Relaxed structures: Ga2PAs

Films of Ga2PAs with (110) faces were cut to different thicknesses. Each has the bulk's composition, and bare surfaces. Indices refer to the conventional cell of the ordered crystal (Pmc21). On the hexagonal axes of the simpler crystal in which P and As aren't told apart, (110) is of the type {10-10}. The in-plane lattice was held at the bulk's, and all atoms relaxed.

Ga2PAs (Pmc21), relaxed in PBE (Quantum ESPRESSO):
{"group": "Pmc2_1", "cell": {"a": 3.966, "b": 6.865, "c": 6.53}, "sites": [["As", "2b", 0.5, 0.1684, 0.8739], ["Ga", "2a", 0, 0.3407, 0.0068], ["Ga", "2b", 0.5, 0.1745, 0.4931], ["P", "2a", 0, 0.3356, 0.3742]]}

The (110) surface of Ga2PAs (Pmc21), 3.4 Å film, relaxed in PBE (Quantum ESPRESSO):
8
Lattice="6.5302 0 0 0 7.9285 0 0 0 14.198" pbc="T T F"
As 2.302 1.986 6.114
P 2.308 5.944 6.365
Ga 3.419 3.986 6.966
Ga 3.385 7.91 7.004
Ga 0.12 2.002 7.194
Ga 0.154 5.927 7.232
P 5.573 3.969 7.833
As 5.568 7.927 8.084

The (110) surface of Ga2PAs (Pmc21), 6.9 Å film, relaxed in PBE (Quantum ESPRESSO):
16
Lattice="6.5302 0 0 0 7.9285 0 0 0 17.6322" pbc="T T F"
As 2.483 1.99 6.19
P 2.448 5.94 6.341
Ga 0.242 2.042 7.033
Ga 0.28 5.899 7.07
Ga 3.147 3.991 7.522
Ga 3.035 7.905 7.554
P 5.607 3.977 7.713
As 5.587 7.928 7.684
As 2.322 3.97 9.949
P 2.342 7.92 9.919
Ga 6.3 3.992 10.078
Ga 6.412 7.906 10.11
Ga 3.507 1.927 10.6
Ga 3.545 5.998 10.562
P 5.713 5.957 11.291
As 5.748 1.978 11.443

The (110) surface of Ga2PAs (Pmc21), 10.3 Å film, relaxed in PBE (Quantum ESPRESSO):
24
Lattice="6.5302 0 0 0 7.9285 0 0 0 21.0663" pbc="T T F"
As 2.519 1.977 6.202
P 2.492 5.958 6.357
Ga 0.283 2.043 7.035
Ga 0.319 5.904 7.041
Ga 3.172 3.991 7.519
Ga 3.053 7.912 7.611
P 5.631 3.989 7.684
As 5.604 7.923 7.659
As 2.39 3.973 9.902
P 2.382 7.92 9.937
Ga 6.423 4.015 9.991
Ga 6.507 7.889 10.024
Ga 3.242 5.992 11.042
Ga 3.158 1.938 11.076
P 5.647 5.961 11.129
As 5.656 1.98 11.164
P 2.366 1.964 13.382
As 2.339 5.958 13.407
Ga 6.437 1.962 13.547
Ga 6.318 5.97 13.456
Ga 3.584 0.049 14.026
Ga 3.548 3.91 14.032
P 5.757 7.923 14.709
As 5.784 3.975 14.864
